Crystal record: BaSrBiI (R3m)

BaSrBiI was modelled from BaSrSbI (R3m) by replacing Sb by Bi.

Structure relaxed by HSE06 in our DFT code. Relaxed separately: r2SCAN (our DFT code), r2SCAN+SOC (our DFT code) and the machine-learned potential PET-OMat-S.

Computing times, on virtual CPUs of a shared AMD EPYC server
Method | k-points | One run
HSE06 (our DFT code) | 7×7×7 | 65 s on 6 CPUs
HSE06 (VASP) | 3×3×3 | not given
r2SCAN (our DFT code) | 7×7×7 | 49 s on 1 CPU
r2SCAN+SOC (our DFT code) | 7×7×7 | 2.1 min on 1 CPU
HISS (our DFT code) | 3×3×3 | 41 s on 1 CPU
PET-OMat-S | n/a | under 1 s on 1 CPU
One run is the wall time to compute the 4-atom cell from scratch, at fixed geometry with those k-points, plus any analysis of its bands, orbitals and charges, which differs between methods. Semilocal runs correct the energies, forces and stresses of HSE06 (VASP) and HISS (our DFT code) for a coarse k-mesh, and a single run's time leaves them out.

The formation energy's elemental references include the I2 molecule.

The crystal is trigonal (R3m). Its primitive cell in extended XYZ format, in Å:
4
Lattice="2.5143 4.3548 0 -2.5143 4.3548 0 0 -2.9032 8.1229" pbc="T T T"
Sr 0 2.903 4.645
Bi 0 0 6.283
I 0 5.806 2.4
Ba 0 0 0.017

Band gap (eV): HSE06 gives 1.58, r2SCAN gives 1.29, r2SCAN+SOC gives 0.83
Formation energy (eV/atom): HSE06 gives −1.493, r2SCAN gives −1.590, r2SCAN+SOC gives −1.572, PET-OMat-S gives −1.311
Volume per atom (Å³): HSE06 gives 44.47, r2SCAN gives 44.37, r2SCAN+SOC gives 44.25, PET-OMat-S gives 45.29
Bulk modulus (GPa): PET-OMat-S gives 18
Harmonic-mean electron mass (m_e): r2SCAN gives 0.403, r2SCAN+SOC gives 0.395
Harmonic-mean hole mass (m_e): r2SCAN gives 0.54, r2SCAN+SOC gives 0.40
Shear modulus (GPa): PET-OMat-S gives 10
Debye temperature from elasticity (K): PET-OMat-S gives 132

In HSE06 the gap is indirect; the valence edge is mainly Bi p. Local-orbital optB88-vdW in the program CP2K disagrees on the harmonic-mean electron mass, giving 0.168 m_e. LDA in the program GPAW disagrees on the volume per atom, giving 40.38 Å³.

At 0 K, PBEsol in the program VASP finds no imaginary vibration at the zone centre.